Ti2CoIr3 (Pmn21)

This crystal was built from TiIr2 (Cmmm; itself a constructed crystal) by relaxing it anew from a structure of space group Pnma, then replacing 25% of the Ir by Co in an ordered pattern.

Method
We optimised the atoms and lattice with plane-wave PBEsol in our DFT code, keeping the symmetry. We then ran r2SCAN (Quantum ESPRESSO) on the result. For comparison we relaxed it with the hybrid HSE06 (our DFT code) and the machine-learned potential MACE-MPA-0.

Computing times, on virtual CPUs of a shared Intel Xeon server
Method | k-points | One run
PBEsol (our DFT code) | 6×9×4 | 2.9 min on 1 CPU
r2SCAN (Quantum ESPRESSO) | 6×9×4 | not given
v2-sregTM (VASP) | 6×9×4 | not given
HSE06 (our DFT code) | 6×9×4 | 3.1 min on 8 CPUs
MACE-MPA-0 | n/a | under 1 s on 1 CPU
One run is the wall time to compute the 12-atom cell from scratch, at fixed geometry with those k-points, plus any analysis of its bands, orbitals and charges, which differs between methods.

The properties listed below are for a state with no moment on Co. HSE06 tends to make a metal's bands too wide and its moments too large, so a GGA is often nearer to measurement. The density of states is a broadened average over interpolated bands, and can be 20% or more from the value at the Fermi level itself.

Structure
data_Ti2CoIr3
_symmetry_space_group_name_H-M 'Pmn21'
_symmetry_Int_Tables_number 31
_cell_length_a 3.821
_cell_length_b 5.264
_cell_length_c 8.18
_cell_angle_alpha 90
_cell_angle_beta 90
_cell_angle_gamma 90
loop_
_atom_site_label
_atom_site_fract_x
_atom_site_fract_y
_atom_site_fract_z
Ti1 0 0.8938 0.8964
Ti2 0 0.3873 0.6024
Co1 0 0.8616 0.2529
Ir1 0 0.3592 0.2507
Ir2 0 0.8985 0.5763
Ir3 0 0.3812 0.9214

Properties
Method | Formation energy (eV/atom) | Volume per atom (Å³) | Bulk modulus (GPa) | Density of states within 0.4 eV of E_F (states/eV per atom)
PBEsol | −0.638 | 13.71 | n/a | 0.78
HSE06 | −0.659 | 13.81 | n/a | 0.38
MACE-MPA-0 | −0.636 | 14.14 | 245 | n/a
r2SCAN | n/a | n/a | n/a | 0.70

It has no band gap in PBEsol, and the states at the Fermi level are mainly Ir d and Co d. It has none in HSE06 either.

Stability
At 0 K, MACE-MPA-0 finds no imaginary vibration in a supercell of 48 atoms.